Relaxed structures: Ti2Pt3S5Se5

Sheets with different numbers of layers were taken from layered Ti2Pt3S5Se5, stacked as in the bulk. Each sheet stands free in vacuum, and its atoms and in-plane lattice relaxed.

Ti2Pt3S5Se5 (Cm), relaxed in rVV10:
{"group": "Cm", "cell": {"a": 21.823, "b": 3.629, "c": 8.415, "beta": 106.93}, "sites": [["Pt", "2a", 0.1024, 0.5, 0.8009], ["Pt", "2a", 0.3959, 0, 0.2135], ["Pt", "2a", 0.4986, 0.5, 0.0051], ["S", "2a", 0.0084, 0.5, 0.2082], ["S", "2a", 0.1112, 0, 0.0031], ["S", "2a", 0.1856, 0.5, 0.3861], ["S", "2a", 0.3213, 0, 0.6148], ["S", "2a", 0.4154, 0.5, 0.4204], ["Se", "2a", 0.0872, 0, 0.5814], ["Se", "2a", 0.2218, 0.5, 0.8181], ["Se", "2a", 0.2736, 0, 0.1764], ["Se", "2a", 0.3813, 0.5, 0.9964], ["Se", "2a", 0.4847, 0, 0.7881], ["Ti", "2a", 0.2092, 0, 0.5856], ["Ti", "2a", 0.3034, 0.5, 0.402]]}

A sheet of Ti2Pt3S5Se5 (Cm), 1 layer, relaxed in r2SCAN+D3(BJ):
15
Lattice="3.563 -0.0148 0 -1.8431 15.1004 0 0 0 16.0305" pbc="T T F"
Se -0.016 9.933 6.446
Se 1.768 1.088 6.635
Se 1.696 12.98 6.577
Se -0.004 4.127 6.721
S 1.776 6.961 6.898
Pt -0.088 11.958 7.967
Pt 1.702 15.065 7.954
Pt 1.774 3.078 8.114
Ti 1.891 9.059 8.088
Ti -0.089 6.132 8.324
S -0.085 14.02 9.175
S -0.011 1.977 9.287
S 1.692 11.107 9.348
S -0.021 8.203 9.52
Se 1.773 4.996 9.804

A sheet of Ti2Pt3S5Se5 (Cm), 1 layer, relaxed in rVV10:
15
Lattice="3.6197 -0.0195 0 -1.8914 15.3268 0 0 0 16.0305" pbc="T T F"
Se -0.023 10.059 6.403
Se 1.704 13.162 6.536
Se 1.799 1.111 6.601
Se 0.001 4.217 6.707
S 1.792 7.063 6.901
Pt 1.712 15.285 7.947
Pt -0.109 12.117 7.958
Pt 1.806 3.134 8.122
Ti 1.941 9.19 8.086
Ti -0.145 6.237 8.347
S -0.105 14.219 9.188
S -0.007 2.006 9.311
S 1.7 11.247 9.362
S -0.03 8.33 9.535
Se 1.791 5.081 9.854

A sheet of Ti2Pt3S5Se5 (Cm), 2 layers, relaxed in r2SCAN+D3(BJ):
30
Lattice="3.568 0.0012 0 -1.7786 15.1467 0 0 0 21.6478" pbc="T T F"
Se -0.036 10.005 6.357
Se 1.862 1.025 6.608
Se 0.07 4.081 6.607
Se 1.864 13.022 6.574
S 1.746 7.038 6.668
Pt 0.082 11.977 7.945
Pt 1.853 3.065 8.02
Ti 1.613 9.095 7.962
Pt -1.701 15.095 7.954
Ti -0.147 6.185 8.084
S 0.072 1.985 9.229
S 0.083 14.041 9.178
S 1.862 11.086 9.288
S -0.046 8.194 9.376
Se 1.764 5.073 9.559
Se 0.034 3.857 12.29
Se 1.705 6.97 12.305
Se -0.076 10.192 12.306
Se 1.719 13.256 12.391
S 1.827 0.95 12.595
Pt 1.707 9.082 13.628
Pt -0.076 5.947 13.696
Pt -0.066 12.199 13.769
Ti 1.949 2.978 13.905
Ti 0.179 0.068 14.014
S -0.078 8.042 14.861
S 1.716 11.093 14.94
S 1.705 5.092 15.069
S 0.055 2.091 15.311
Se 0.039 14.084 15.487

A sheet of Ti2Pt3S5Se5 (Cm), 2 layers, relaxed in rVV10:
30
Lattice="3.6316 0.0008 0 -1.8119 15.401 0 0 0 21.6478" pbc="T T F"
Se -0.041 10.178 6.341
Se 1.906 1.041 6.615
Se 0.082 4.174 6.605
S 1.764 7.184 6.644
Se 1.905 13.241 6.588
Pt 1.896 3.134 8.046
Ti 1.596 9.256 7.972
Pt 0.091 12.168 7.986
Pt -1.722 15.352 7.998
Ti -0.196 6.329 8.072
S 0.092 14.275 9.247
S 0.084 2.034 9.283
S 1.901 11.241 9.339
S -0.056 8.333 9.401
Se 1.8 5.201 9.586
Se 0.031 3.885 12.237
Se 1.72 7.069 12.264
Se -0.091 10.354 12.257
Se 1.738 13.502 12.346
S 1.873 0.968 12.553
Pt 1.723 9.223 13.61
Pt -0.093 6.015 13.678
Pt -0.079 12.411 13.742
Ti 2.033 3.011 13.895
Ti 0.236 0.083 13.997
S -0.094 8.158 14.865
S 1.734 11.28 14.937
S 1.721 5.133 15.066
S 0.069 2.11 15.314
Se 0.046 14.331 15.494
